Cubic Ba4O3 from first principles

The starting structure is a calculated one from the Alexandria database (agm005533853).

The geometry is from r2SCAN (VASP, 520 eV cutoff) under symmetry constraints. Single-point runs followed with G0W0@HSE06 (VASP). Values from PBEsol (VASP) and the machine-learned potential MACE-MPA-0 follow a separate relaxation.

Computing times, on virtual CPUs of a shared AMD EPYC server
Method | k-points | One run
r2SCAN (VASP) | 5×5×5 | not given
PBEsol (VASP) | 5×5×5 | not given
SCAN (GPAW) | 5×5×5 | not given
HSE06 (Quantum ESPRESSO) | 3×3×3 | 4.9 min on 12 CPUs
PBE0 (Quantum ESPRESSO) | 3×3×3 | 5.3 min on 12 CPUs
G0W0@HSE06 (VASP) | 2×2×2 | not given
evGW@r2SCAN (VASP) | 2×2×2 | not given
MACE-MPA-0 | n/a | under 1 s on 1 CPU
One run is the wall time to compute the 7-atom cell from scratch, at fixed geometry with those k-points, plus any analysis of its bands, orbitals and charges, which differs between methods.

The G0W0@HSE06 gap is rough, as its basis and k-mesh aren't fully converged.

Band gap (eV): r2SCAN gives 0.32, G0W0@HSE06 gives 0.56, PBEsol gives 0.15
Formation energy (eV/atom): r2SCAN gives −2.316, PBEsol gives −2.198, MACE-MPA-0 gives −2.136
Volume per atom (Å³): r2SCAN gives 31.77, PBEsol gives 30.61, MACE-MPA-0 gives 32.84
Bulk modulus (GPa): r2SCAN gives 34, PBEsol gives 35, MACE-MPA-0 gives 23
Harmonic-mean electron mass (m_e): r2SCAN gives 0.308
Harmonic-mean hole mass (m_e): r2SCAN gives 0.51
Shear modulus (GPa): r2SCAN gives 10, PBEsol gives 10, MACE-MPA-0 gives 9

In r2SCAN the gap is indirect; the valence edge is mainly Ba p and Ba d. evGW@r2SCAN tends to overestimate gaps. The self-consistent evGW@r2SCAN in the program VASP gives a band gap of 0.46 eV.

At 0 K, PBEsol finds no imaginary vibration at the zone centre.

The crystal is cubic (P-43m). Its primitive cell in extended XYZ format, in Å:
7
Lattice="6.0585 0 0 0 6.0585 0 0 0 6.0585" pbc="T T T"
O 0 3.029 3.029
O 3.029 0 3.029
O 3.029 3.029 0
Ba 1.623 1.623 1.623
Ba 1.623 4.436 4.436
Ba 4.436 4.436 1.623
Ba 4.436 1.623 4.436

Ba has 3 O at 2.57 Å.